Relaxed structures: SnPt4S10

One point defect at a time was put into SnPt4S10: S vacancy (site 1 of 5); S vacancy (site 4 of 5). The perfect cell has 30 atoms. Its lattice was held, and the atoms relaxed.

SnPt4S10 (C2/m), relaxed in rVV10:
{"group": "C2/m", "cell": {"a": 21.604, "b": 3.646, "c": 8.253, "beta": 110.66}, "sites": [["Pt", "4i", 0.1011, 0, 0.2973], ["Pt", "4i", 0.199, 0.5, 0.0955], ["S", "4i", 0.0213, 0.5, 0.2104], ["S", "4i", 0.0922, 0, 0.5832], ["S", "4i", 0.1186, 0, 0.0209], ["S", "4i", 0.1812, 0.5, 0.3699], ["S", "4i", 0.2212, 0.5, 0.8264], ["Sn", "2d", 0, 0.5, 0.5]]}

A neutral S vacancy (site 1 of 5) in SnPt4S10 (C2/m), 30-atom cell, relaxed in r2SCAN+D3(BJ):
29
Lattice="0 7.1378 0 2.455 0 -7.8441 -10.6884 -1.7844 0.1732" pbc="T T T"
S -5.746 1.769 -7.453
S -5.749 5.369 -7.454
Pt -4.214 0 -6.981
Pt -4.22 3.569 -6.973
S -2.712 1.783 -6.471
S -2.704 5.355 -6.474
S -8.238 3.569 -5.973
Pt -6.76 1.76 -5.332
Pt -6.76 5.378 -5.332
S -5.321 0 -4.865
S -5.188 3.572 -4.829
S -0.446 0.043 -4.518
S -0.445 3.525 -4.519
Sn -9.443 3.568 -3.783
Sn -9.446 0 -3.544
S -7.727 1.751 -3.167
S -7.729 5.387 -3.166
S -2.94 5.35 -2.867
S -2.953 1.788 -2.85
Pt -1.444 0.001 -2.322
Pt -1.444 3.568 -2.321
S 0.029 5.352 -1.707
S -0.024 1.786 -1.567
S -5.54 -0.002 -1.255
S -5.558 3.571 -1.252
Pt -4.051 1.785 -0.73
Pt -4.049 5.353 -0.733
S -2.538 -0.001 -0.214
S -2.536 3.57 -0.211

A neutral S vacancy (site 1 of 5) in SnPt4S10 (C2/m), 30-atom cell, relaxed in rVV10:
29
Lattice="0 7.2928 0 2.635 0 -7.8215 -10.7954 -1.8232 0.3846" pbc="T T T"
S -5.672 1.812 -7.313
S -5.677 5.482 -7.313
Pt -4.116 0 -6.836
Pt -4.113 3.647 -6.821
S -2.587 1.817 -6.321
S -2.575 5.475 -6.321
S -8.216 3.647 -5.801
Pt -6.716 1.804 -5.157
Pt -6.716 5.488 -5.156
S -5.261 0 -4.687
S -5.09 3.65 -4.634
S -0.412 0.041 -4.508
S -0.411 3.604 -4.508
Sn 1.326 5.468 -3.959
Sn -9.476 0 -3.318
S -7.708 1.787 -2.969
S -7.711 5.505 -2.966
S -2.958 1.83 -2.799
S -2.947 5.463 -2.814
Pt -1.417 0 -2.272
Pt -1.417 3.646 -2.27
S 0.085 5.466 -1.662
S 0.028 1.827 -1.512
S -5.586 -0.004 -1.165
S -5.608 3.65 -1.159
Pt -4.074 1.823 -0.637
Pt -4.071 5.469 -0.637
S -2.53 0.001 -0.12
S -2.528 3.645 -0.113

A neutral S vacancy (site 4 of 5) in SnPt4S10 (C2/m), 30-atom cell, relaxed in r2SCAN+D3(BJ):
29
Lattice="0 7.1378 0 2.455 0 -7.8441 -10.6884 -1.7844 0.1732" pbc="T T T"
S -5.691 1.785 -7.478
S -5.669 5.354 -7.502
Pt -4.195 -0.019 -7.026
Pt -4.195 3.589 -7.025
S -2.708 1.785 -6.453
S -8.238 0.004 -5.996
S -8.24 3.566 -5.986
Pt -6.754 1.784 -5.372
Pt -6.776 5.354 -5.373
S -5.237 -0.024 -4.874
S -5.238 3.594 -4.873
S -0.527 -0.015 -4.497
S -0.527 3.584 -4.499
Sn 1.21 1.785 -3.942
Sn 1.227 5.353 -3.922
S -7.727 1.778 -3.184
S -7.741 5.36 -3.175
S -2.946 1.781 -2.805
S -2.942 5.356 -2.791
Pt -1.448 -0.008 -2.275
Pt -1.452 3.577 -2.282
S 0.022 1.792 -1.685
S 0.037 5.345 -1.667
S -5.535 -0.015 -1.234
S -5.536 3.583 -1.234
Pt -4.048 1.784 -0.702
Pt -4.105 5.353 -0.686
S -2.565 -0.018 -0.144
S -2.567 3.586 -0.147

A neutral S vacancy (site 4 of 5) in SnPt4S10 (C2/m), 30-atom cell, relaxed in rVV10:
29
Lattice="0 7.2928 0 2.635 0 -7.8215 -10.7954 -1.8232 0.3846" pbc="T T T"
S -5.642 1.824 -7.358
S -5.594 5.47 -7.37
Pt -4.103 -0.016 -6.884
Pt -4.102 3.664 -6.883
S -2.595 1.823 -6.298
S -8.232 0 -5.828
S -8.235 3.648 -5.813
Pt -6.725 1.823 -5.206
Pt -6.74 5.471 -5.201
S -5.173 -0.022 -4.701
S -5.174 3.67 -4.699
S -0.488 -0.022 -4.474
S -0.489 3.668 -4.48
Sn 1.292 1.824 -3.942
Sn 1.316 5.469 -3.915
S -7.704 1.814 -2.98
S -7.72 5.479 -2.966
S -2.939 1.82 -2.733
S -2.927 5.473 -2.735
Pt -1.407 -0.008 -2.209
Pt -1.412 3.654 -2.219
S 0.092 1.834 -1.631
S 0.108 5.457 -1.611
S -5.571 -0.019 -1.133
S -5.572 3.665 -1.133
Pt -4.062 1.823 -0.592
Pt -4.114 5.468 -0.58
S -2.549 -0.019 -0.033
S -2.552 3.665 -0.037
